Relaxed structures: MgLaTl

In MgLaTl, a fraction x of the Tl atoms was replaced by Ga. Every composition used one cell of 9 atoms with 3 of these sites, and the atoms and the lattice relaxed.

MgLaTl (P-62m), relaxed in PBE:
{"group": "P-62m", "cell": {"a": 7.873, "c": 4.86}, "sites": [["La", "3f", 0, 0.4258, 0], ["Mg", "3g", 0, 0.7581, 0.5], ["Tl", "1a", 0, 0, 0], ["Tl", "2d", "1/3", "2/3", 0.5]]}

MgLaGa (P-62m), relaxed in PBE:
{"group": "P-62m", "cell": {"a": 7.595, "c": 4.636}, "sites": [["Ga", "1a", 0, 0, 0], ["Ga", "2d", "1/3", "2/3", 0.5], ["La", "3f", 0, 0.4227, 0], ["Mg", "3g", 0, 0.7581, 0.5]]}
